Relaxed structures: Al5InN6

One point defect at a time was put into Al5InN6: N vacancy (site 3 of 4); Al vacancy (site 2 of 3); Al vacancy (site 3 of 3). The perfect cell has 24 atoms. Its lattice was held, and the atoms relaxed.

A neutral N vacancy (site 3 of 4) in Al5InN6 (P2/m), 24-atom cell, relaxed in PBEsol (VASP):
23
Lattice="0 -5.8775 0 5.1106 -2.9387 -0.0009 -0.0012 2.9387 7.2281" pbc="T T T"
In 2.086 -4.408 0.309
N 3.597 -5.903 1.303
N 3.597 -2.913 1.303
N 0.825 -1.469 1.265
Al 4.296 -4.408 2.421
Al 1.741 -2.881 2.506
Al 4.271 -1.469 2.458
Al 1.741 -0.058 2.506
N 2.594 -4.408 3.575
N 0.038 -2.956 3.58
N 2.591 -1.469 3.6
N 0.038 0.017 3.58
Al 0.855 -4.408 4.769
Al 3.416 -2.917 4.816
Al 0.862 -1.469 4.809
Al 3.416 -0.021 4.816
N 1.665 -2.941 5.838
N 1.665 0.003 5.838
N 4.35 -4.408 5.917
N 4.314 -1.469 5.938
In 2.567 -4.408 7.213
Al 5.005 -2.836 7.164
Al 5.005 -0.103 7.164

A neutral Al vacancy (site 2 of 3) in Al5InN6 (P2/m), 24-atom cell, spin-polarized, relaxed in PBEsol (VASP):
23
Lattice="0 -5.8775 0 5.1106 -2.9387 -0.0009 -0.0012 2.9387 7.2281" pbc="T T T"
Al 5.108 -2.939 0.011
In 2.538 -4.438 0.082
In 2.538 -1.439 0.082
N 0.685 -4.323 1.174
N 0.685 -1.555 1.174
N 3.69 -5.877 1.284
N 3.465 -2.939 1.366
Al 4.285 -4.383 2.494
Al 1.691 -2.939 2.475
Al 4.285 -1.494 2.494
N 0.019 -2.939 3.626
N 2.6 -4.337 3.668
N 5.029 -2.939 3.683
N 2.6 -1.541 3.668
Al 3.368 -5.877 4.722
Al 0.876 -4.446 4.698
Al 0.876 -1.431 4.698
Al 3.412 -2.939 4.826
N 1.6 -2.939 5.918
N 1.639 0 5.868
N 4.306 -4.424 5.961
N 4.306 -1.453 5.961
Al 0.018 0 7.109

A neutral Al vacancy (site 3 of 3) in Al5InN6 (P2/m), 24-atom cell, spin-polarized, relaxed in PBEsol (VASP):
23
Lattice="0 -5.8775 0 5.1106 -2.9387 -0.0009 -0.0012 2.9387 7.2281" pbc="T T T"
Al 5.106 -5.862 0.052
In 2.597 -4.408 0.052
Al 5.106 -2.954 0.052
N 0.825 -1.469 1.222
N 3.479 -5.979 1.302
N 0.799 -4.408 1.27
N 3.479 -2.837 1.302
Al 1.67 -2.942 2.475
Al 4.296 -1.469 2.476
Al 1.67 0.004 2.475
N 2.548 -1.469 3.622
N 2.465 -4.408 3.664
N 0.038 -3.007 3.662
N 0.038 0.068 3.662
Al 3.448 -5.838 4.673
Al 3.448 -2.978 4.673
Al 0.8 -1.469 4.702
Al 0.832 1.469 4.822
N 4.333 -4.408 5.932
N 1.597 -2.918 5.907
N 1.597 -0.021 5.907
N 4.321 -1.469 5.992
In 2.552 -4.408 7.159
